Relaxed structures: Nb4InGaC2

In Nb4InGaC2, every Ga atom was replaced by Al, Si or Zn. Each began in the structure of Nb4InGaC2, and the atoms and the lattice relaxed within its symmetry.

Nb4InGaC2 (P-6m2), relaxed in PBEsol (our DFT code):
{"group": "P-6m2", "cell": {"a": 3.14, "c": 13.884}, "sites": [["C", "2h", "1/3", "2/3", 0.2591], ["Ga", "1b", 0, 0, 0.5], ["In", "1e", "2/3", "1/3", 0], ["Nb", "2g", 0, 0, 0.1735], ["Nb", "2i", "2/3", "1/3", 0.3458]]}

Nb4InGaC2 (P-6m2), relaxed in BEEF-vdW (VASP):
{"group": "P-6m2", "cell": {"a": 3.171, "c": 14.077}, "sites": [["C", "2h", "1/3", "2/3", 0.2593], ["Ga", "1b", 0, 0, 0.5], ["In", "1e", "2/3", "1/3", 0], ["Nb", "2g", 0, 0, 0.1743], ["Nb", "2i", "2/3", "1/3", 0.3454]]}

Nb4InAlC2 (P-6m2), relaxed in BEEF-vdW (VASP):
{"group": "P-6m2", "cell": {"a": 3.153, "c": 14.248}, "sites": [["Al", "1b", 0, 0, 0.5], ["C", "2h", "1/3", "2/3", 0.2575], ["In", "1e", "2/3", "1/3", 0], ["Nb", "2g", 0, 0, 0.1725], ["Nb", "2i", "2/3", "1/3", 0.3437]]}

Nb4InAlC2 (P-6m2), relaxed in SCAN (VASP):
{"group": "P-6m2", "cell": {"a": 3.131, "c": 14.158}, "sites": [["Al", "1b", 0, 0, 0.5], ["C", "2h", "1/3", "2/3", 0.2567], ["In", "1e", "2/3", "1/3", 0], ["Nb", "2g", 0, 0, 0.1708], ["Nb", "2i", "2/3", "1/3", 0.3436]]}

Nb4InSiC2 (P-6m2), relaxed in BEEF-vdW (VASP):
{"group": "P-6m2", "cell": {"a": 3.204, "c": 13.499}, "sites": [["C", "2h", "1/3", "2/3", 0.267], ["In", "1e", "2/3", "1/3", 0], ["Nb", "2g", 0, 0, 0.1803], ["Nb", "2i", "2/3", "1/3", 0.3577], ["Si", "1b", 0, 0, 0.5]]}

Nb4InZnC2 (P-6m2), relaxed in PBEsol (our DFT code):
{"group": "P-6m2", "cell": {"a": 3.146, "c": 13.881}, "sites": [["C", "2h", "1/3", "2/3", 0.2597], ["In", "1e", "2/3", "1/3", 0], ["Nb", "2g", 0, 0, 0.1734], ["Nb", "2i", "2/3", "1/3", 0.3436], ["Zn", "1b", 0, 0, 0.5]]}

Nb4InZnC2 (P-6m2), relaxed in BEEF-vdW (VASP):
{"group": "P-6m2", "cell": {"a": 3.177, "c": 14.111}, "sites": [["C", "2h", "1/3", "2/3", 0.2593], ["In", "1e", "2/3", "1/3", 0], ["Nb", "2g", 0, 0, 0.1738], ["Nb", "2i", "2/3", "1/3", 0.3422], ["Zn", "1b", 0, 0, 0.5]]}

Nb4InZnC2 (P-6m2), relaxed in SCAN (VASP):
{"group": "P-6m2", "cell": {"a": 3.155, "c": 13.94}, "sites": [["C", "2h", "1/3", "2/3", 0.26], ["In", "1e", "2/3", "1/3", 0], ["Nb", "2g", 0, 0, 0.1731], ["Nb", "2i", "2/3", "1/3", 0.3441], ["Zn", "1b", 0, 0, 0.5]]}

Nb4InSiC2 (P-6m2), held on the lattice of Nb4InGaC2, relaxed in r2SCAN (our DFT code):
{"group": "P-6m2", "cell": {"a": 3.161, "c": 13.984}, "sites": [["C", "2h", "1/3", "2/3", 0.2667], ["In", "1e", "2/3", "1/3", 0], ["Nb", "2g", 0, 0, 0.1804], ["Nb", "2i", "2/3", "1/3", 0.357], ["Si", "1b", 0, 0, 0.5]]}

Nb4InSiC2 (P-6m2), held on the lattice of Nb4InGaC2, relaxed in PBEsol (our DFT code):
{"group": "P-6m2", "cell": {"a": 3.14, "c": 13.884}, "sites": [["C", "2h", "1/3", "2/3", 0.266], ["In", "1e", "2/3", "1/3", 0], ["Nb", "2g", 0, 0, 0.1797], ["Nb", "2i", "2/3", "1/3", 0.3558], ["Si", "1b", 0, 0, 0.5]]}

Nb4InSiC2 (P-6m2), held on the lattice of Nb4InGaC2, relaxed in BEEF-vdW (VASP):
{"group": "P-6m2", "cell": {"a": 3.171, "c": 14.078}, "sites": [["C", "2h", "1/3", "2/3", 0.2675], ["In", "1e", "2/3", "1/3", 0], ["Nb", "2g", 0, 0, 0.1818], ["Nb", "2i", "2/3", "1/3", 0.3571], ["Si", "1b", 0, 0, 0.5]]}
